Relaxed structures: TiWO5

Biaxial strain was applied to TiWO5 in the (001) plane. Positive strain is tensile. Indices refer to the conventional cell of the ordered crystal (Pmn21). The atoms and the rest of the lattice relaxed, so that the only stress is the imposed one.

TiWO5 (Pmn21), -1% biaxial strain in the (001) plane, relaxed in PBE:
{"group": "Pmn2_1", "cell": {"a": 3.764, "b": 3.9, "c": 12.764}, "sites": [["O", "2a", 0, 0.0019, 0.3064], ["O", "2a", 0, 0.0141, 0.0087], ["O", "2a", 0, 0.4973, 0.8558], ["O", "2a", 0, 0.5215, 0.1513], ["O", "2a", 0, 0.9926, 0.6735], ["Ti", "2a", 0, 0.0629, 0.8549], ["W", "2a", 0, 0.0697, 0.1493]]}

TiWO5 (Pmn21), -0.5% biaxial strain in the (001) plane, relaxed in PBE:
{"group": "Pmn2_1", "cell": {"a": 3.783, "b": 3.92, "c": 12.709}, "sites": [["O", "2a", 0, 0.0015, 0.3069], ["O", "2a", 0, 0.0142, 0.0087], ["O", "2a", 0, 0.4963, 0.8549], ["O", "2a", 0, 0.5218, 0.1516], ["O", "2a", 0, 0.9897, 0.6734], ["Ti", "2a", 0, 0.065, 0.8545], ["W", "2a", 0, 0.0728, 0.1499]]}

TiWO5 (Pmn21), +0.5% biaxial strain in the (001) plane, relaxed in PBE:
{"group": "Pmn2_1", "cell": {"a": 3.821, "b": 3.959, "c": 12.604}, "sites": [["O", "2a", 0, 0.0005, 0.3078], ["O", "2a", 0, 0.0141, 0.0088], ["O", "2a", 0, 0.4942, 0.8534], ["O", "2a", 0, 0.5217, 0.1519], ["O", "2a", 0, 0.9843, 0.6735], ["Ti", "2a", 0, 0.0689, 0.8537], ["W", "2a", 0, 0.0784, 0.1509]]}

TiWO5 (Pmn21), +1% biaxial strain in the (001) plane, relaxed in PBE:
{"group": "Pmn2_1", "cell": {"a": 3.84, "b": 3.979, "c": 12.554}, "sites": [["O", "2a", 0, 0.0138, 0.0088], ["O", "2a", 0, 0.493, 0.8528], ["O", "2a", 0, 0.5213, 0.1521], ["O", "2a", 0, 0.9818, 0.6736], ["O", "2a", 0, 0.9999, 0.3082], ["Ti", "2a", 0, 0.0706, 0.8532], ["W", "2a", 0, 0.0809, 0.1514]]}

TiWO5 (Pmn21), +1% biaxial strain in the (001) plane, other dimensions held, relaxed in PBE:
{"group": "Pmn2_1", "cell": {"a": 3.84, "b": 3.979, "c": 12.655}, "sites": [["O", "2a", 0, 0.0003, 0.3074], ["O", "2a", 0, 0.0136, 0.0091], ["O", "2a", 0, 0.4908, 0.8536], ["O", "2a", 0, 0.5193, 0.1519], ["O", "2a", 0, 0.9834, 0.6736], ["Ti", "2a", 0, 0.0683, 0.8536], ["W", "2a", 0, 0.0784, 0.1509]]}
